Relaxed structures: FeCo4Al5

Films of FeCo4Al5 with (110) faces were cut to different thicknesses. Each has the bulk's composition, and bare surfaces. The in-plane lattice was held at the bulk's, and all atoms relaxed.

The (110) surface of FeCo4Al5 (P4/mmm), 4.0 Å film, spin-polarized, relaxed in PBEsol:
20
Lattice="14.146 0 0 0 3.9939 0 0 0 14.9969" pbc="T T F"
Al 1.567 0 6.279
Al 4.271 0 6.32
Al 7.073 0 6.291
Al 9.875 0 6.32
Al 12.579 0 6.279
Co 2.868 1.997 6.619
Co 11.278 1.997 6.619
Co 5.679 1.997 6.677
Co 8.467 1.997 6.677
Fe 0 1.997 6.798
Fe 0 0 8.199
Co 5.679 0 8.32
Co 8.467 0 8.32
Co 2.868 0 8.378
Co 11.278 0 8.378
Al 1.567 1.997 8.718
Al 4.271 1.997 8.677
Al 7.073 1.997 8.706
Al 9.875 1.997 8.677
Al 12.579 1.997 8.718

The (110) surface of FeCo4Al5 (P4/mmm), 4.0 Å film, spin-polarized, relaxed in r2SCAN (doubtful):
20
Lattice="14.1586 0 0 0 3.9966 0 0 0 14.9969" pbc="T T F"
Al 1.357 0 5.962
Al 12.802 0 5.962
Al 4.008 0 6.341
Al 10.151 0 6.341
Al 7.079 0 6.461
Co 5.511 1.998 6.625
Co 8.647 1.998 6.625
Fe 0 1.998 6.73
Co 2.533 1.998 6.684
Co 11.626 1.998 6.684
Fe 0 0 8.267
Co 2.533 0 8.313
Co 11.626 0 8.313
Co 5.511 0 8.372
Co 8.647 0 8.372
Al 7.079 1.998 8.536
Al 4.008 1.998 8.656
Al 10.151 1.998 8.656
Al 1.357 1.998 9.035
Al 12.802 1.998 9.035

The (110) surface of FeCo4Al5 (P4/mmm), 6.0 Å film, spin-polarized, relaxed in PBEsol:
30
Lattice="14.146 0 0 0 3.9939 0 0 0 16.9939" pbc="T T F"
Al 1.535 0 6.395
Al 4.309 0 6.383
Al 7.073 0 6.395
Al 9.837 0 6.383
Al 12.611 0 6.395
Co 2.906 1.997 6.551
Co 5.687 1.997 6.569
Co 8.459 1.997 6.569
Co 11.24 1.997 6.551
Fe 0 1.997 6.725
Fe 0 0 8.497
Co 2.923 0 8.497
Co 5.685 0 8.497
Co 8.461 0 8.497
Co 11.223 0 8.497
Al 1.619 1.997 8.497
Al 4.313 1.997 8.497
Al 7.073 1.997 8.497
Al 9.833 1.997 8.497
Al 12.527 1.997 8.497
Fe 0 1.997 10.268
Co 2.906 1.997 10.442
Co 5.687 1.997 10.425
Co 8.459 1.997 10.425
Co 11.24 1.997 10.442
Al 1.535 0 10.598
Al 4.309 0 10.611
Al 7.073 0 10.599
Al 9.837 0 10.611
Al 12.611 0 10.598

The (110) surface of FeCo4Al5 (P4/mmm), 6.0 Å film, spin-polarized, relaxed in r2SCAN (doubtful):
30
Lattice="14.1586 0 0 0 3.9966 0 0 0 16.9939" pbc="T T F"
Al 1.573 0 6.421
Al 4.326 0 6.425
Al 7.079 0 6.436
Al 9.833 0 6.425
Al 12.586 0 6.421
Co 2.934 1.998 6.492
Co 5.696 1.998 6.511
Co 8.463 1.998 6.511
Co 11.225 1.998 6.492
Fe 0 1.998 6.747
Fe 0 0 8.497
Co 2.965 0 8.497
Co 5.705 0 8.497
Co 8.453 0 8.497
Co 11.194 0 8.497
Al 1.676 1.998 8.497
Al 4.341 1.998 8.497
Al 7.079 1.998 8.497
Al 9.818 1.998 8.497
Al 12.483 1.998 8.497
Fe 0 1.998 10.247
Co 2.934 1.998 10.501
Co 5.696 1.998 10.483
Co 8.463 1.998 10.483
Co 11.225 1.998 10.501
Al 1.573 0 10.573
Al 4.326 0 10.568
Al 7.079 0 10.557
Al 9.833 0 10.568
Al 12.586 0 10.573

The (110) surface of FeCo4Al5 (P4/mmm), 8.0 Å film, spin-polarized, relaxed in PBEsol:
40
Lattice="14.146 0 0 0 3.9939 0 0 0 18.9908" pbc="T T F"
Al 1.536 0 6.303
Al 12.609 0 6.303
Al 4.28 0 6.367
Al 7.073 0 6.38
Al 9.866 0 6.367
Co 2.843 1.997 6.588
Co 5.673 1.997 6.59
Co 8.473 1.997 6.59
Co 11.303 1.997 6.588
Fe 0 1.997 6.665
Fe 0 0 8.314
Co 2.866 0 8.474
Co 5.668 0 8.491
Co 8.478 0 8.491
Co 11.28 0 8.474
Al 4.272 1.997 8.508
Al 7.073 1.997 8.51
Al 9.874 1.997 8.508
Al 1.491 1.997 8.567
Al 12.655 1.997 8.567
Al 1.491 0 10.423
Al 12.655 0 10.423
Al 4.272 0 10.482
Al 7.073 0 10.481
Al 9.874 0 10.482
Co 2.866 1.997 10.517
Co 5.668 1.997 10.5
Co 8.478 1.997 10.5
Co 11.28 1.997 10.517
Fe 0 1.997 10.677
Fe 0 0 12.326
Co 2.843 0 12.403
Co 5.673 0 12.401
Co 8.473 0 12.401
Co 11.303 0 12.403
Al 4.28 1.997 12.624
Al 7.073 1.997 12.611
Al 9.866 1.997 12.624
Al 1.536 1.997 12.688
Al 12.609 1.997 12.688

The (110) surface of FeCo4Al5 (P4/mmm), 8.0 Å film, spin-polarized, relaxed in r2SCAN (doubtful):
40
Lattice="14.1586 0 0 0 3.9966 0 0 0 18.9908" pbc="T T F"
Al 1.566 0 6.312
Al 12.592 0 6.312
Al 4.297 0 6.438
Al 7.079 0 6.446
Al 9.862 0 6.438
Fe 0 1.998 6.486
Co 2.864 1.998 6.501
Co 5.679 1.998 6.51
Co 8.479 1.998 6.51
Co 11.295 1.998 6.501
Fe 0 0 8.35
Co 2.874 0 8.502
Co 5.678 0 8.521
Co 8.481 0 8.521
Co 11.285 0 8.502
Al 1.529 1.998 8.501
Al 4.288 1.998 8.47
Al 7.079 1.998 8.469
Al 9.871 1.998 8.47
Al 12.63 1.998 8.501
Al 1.529 0 10.49
Al 4.288 0 10.52
Al 7.079 0 10.522
Al 9.871 0 10.52
Al 12.63 0 10.49
Co 2.874 1.998 10.489
Co 5.678 1.998 10.47
Co 8.481 1.998 10.47
Co 11.285 1.998 10.489
Fe 0 1.998 10.641
Fe 0 0 12.505
Co 2.864 0 12.489
Co 5.679 0 12.481
Co 8.479 0 12.481
Co 11.295 0 12.489
Al 7.079 1.998 12.545
Al 4.297 1.998 12.552
Al 9.862 1.998 12.552
Al 1.566 1.998 12.679
Al 12.592 1.998 12.679
